Computed properties of FeCo4ZnO8 (R3m)

FeCo4ZnO8 was derived from Fe5ZnO8 (F-43m) by replacing 80% of the Fe by Co in an ordered pattern.

Structure relaxed by PBEsol in the program VASP. Also run on that structure: local-orbital PBE+U (GPAW; U = 3.3 eV on Co 3d, U = 4.0 eV on Fe 3d). Relaxed separately: the machine-learned potential MACE-MPA-0.

Computing times, on virtual CPUs of a shared server
Method | k-points | One run
PBEsol (VASP) | 7×7×7 | not given
PBE+U (GPAW) | 7×7×7 | 19 min on 4 CPUs
MACE-MPA-0 | n/a | under 1 s on 1 CPU
One run is the wall time to compute the 14-atom cell from scratch, at fixed geometry with those k-points, plus any analysis of its bands, orbitals and charges, which differs between methods.

PBEsol often misses the gap of magnetic compounds like this one. Bulk FeCo4ZnO8 was computed with parallel spins. At its relaxed geometry under PBEsol, one antiparallel start ends about 20 meV per magnetic atom higher, and no other order was tried.

The crystal is trigonal (R3m). Its primitive cell in extended XYZ format, in Å:
14
Lattice="0.0038 0.0054 -5.6705 0 4.9189 -2.8399 4.6376 1.6396 -2.8399" pbc="T T T"
O 0.526 3.439 -2.835
O 3.067 1.642 -2.835
O 0.526 0.744 -1.279
O 0.524 0.74 -4.398
O 2.966 4.195 -4.094
O 2.968 4.198 -7.258
O 0.381 3.283 -5.674
O 2.968 1.454 -5.674
Co 1.158 1.637 -2.844
Co 1.737 4.924 -8.512
Co 4.063 5.746 -9.936
Co 4.063 3.279 -8.512
Fe 4.063 5.747 -7.086
Zn 2.32 3.281 -5.678

At 0 K, MACE-MPA-0 finds no imaginary vibration at the zone centre. Its PBEsol energy of mixing from Fe5ZnO8 and Co5ZnO8 in the F-43m structure is +10 meV/atom.

Property | Method and value
Formation energy (eV/atom) | PBEsol gives −1.218
Spin moment per atom (μB) | PBEsol gives 0.29, PBE+U gives 1.34
Volume per atom (Å³) | PBEsol gives 9.23, MACE-MPA-0 gives 10.37
Bulk modulus (GPa) | MACE-MPA-0 gives 132

It has no band gap in PBEsol, and the states at the Fermi level are mainly Fe d and Co d.